Crystal record: CaThI2Br4 (C2)

CaThI2Br4 was derived from CaThI6 (C2/m) by replacing 66.7% of the I by Br in an ordered pattern.

How was it computed?
We optimised the atoms and lattice with plane-wave r2SCAN+D3(BJ) in our DFT code, keeping the symmetry. For comparison we relaxed it with the hybrid HSE06+D3(BJ) (our DFT code) and rVV10 (our DFT code).

Computing times, on virtual CPUs of a shared AMD EPYC server
Method | k-points | One run
r2SCAN+D3(BJ) (our DFT code) | 4×4×3 | 74 s on 1 CPU
rVV10 (our DFT code) | 4×4×3 | 33 s on 1 CPU
r2SCAN+D4 (our DFT code) | 4×4×3 | 40 s on 1 CPU
TASK (VASP) | 4×4×3 | not given
DD-r2SCANH+SOC (our DFT code) | 2×2×2 | 2.9 min on 2 CPUs
HSE06+D3(BJ) (our DFT code) | 3×3×2 | 89 s on 1 CPU
One run is the wall time to compute the 8-atom cell from scratch, at fixed geometry with those k-points, plus any analysis of its bands, orbitals and charges, which differs between methods. One run of DD-r2SCANH+SOC (our DFT code) leaves out the run for its permittivity. Semilocal runs correct the energies, forces and stresses of HSE06+D3(BJ) (our DFT code) for a coarse k-mesh, and a single run's time leaves them out.

Spin-orbit coupling is left out of the properties listed below, though the crystal holds I and Th. The formation energy's elemental references include the Br2 molecule and the I2 molecule. HSE06+D3(BJ) (our DFT code): In tests on layered crystals, this functional made a layer's own lattice about 1% too small, and put the layers about 3% too close. The HSE06+D3(BJ) k-mesh is coarse, which can put its gap about 0.05 eV off.

Where are the atoms?
data_CaThI2Br4
_symmetry_space_group_name_H-M 'C2'
_symmetry_Int_Tables_number 5
_cell_length_a 7.179
_cell_length_b 12.516
_cell_length_c 7.172
_cell_angle_alpha 90
_cell_angle_beta 105.49
_cell_angle_gamma 90
loop_
_atom_site_label
_atom_site_fract_x
_atom_site_fract_y
_atom_site_fract_z
Ca1 0 0.9908 0
Br1 0.254 0.4961 0.2599
Br2 0.2419 0.3423 0.7486
I1 0.2558 0.1692 0.2459
Th1 0 0.494 0.5

What does the calculation predict?
Property | r2SCAN+D3(BJ) | HSE06+D3(BJ) | rVV10
Band gap (eV) | 3.64 | 4.05 | 2.97
Formation energy (eV/atom) | −2.132 | n/a | −1.997
Volume per atom (Å³) | 38.81 | 36.76 | 38.23
Bulk modulus (GPa) | n/a | 18 | 17
Harmonic-mean electron mass (m_e) | 1.471 | 0.763 | 1.148
Shear modulus (GPa) | n/a | 10 | 9

In r2SCAN+D3(BJ) the gap is nearly direct; the valence edge is mainly I p and Br p; the conduction edge is mainly Th d. The hybrid DD-r2SCANH+SOC in our DFT code disagrees on the band gap, giving 5.23 eV.

What is known of its stability?
At 0 K, r2SCAN+D3(BJ) finds no imaginary vibration at the zone centre.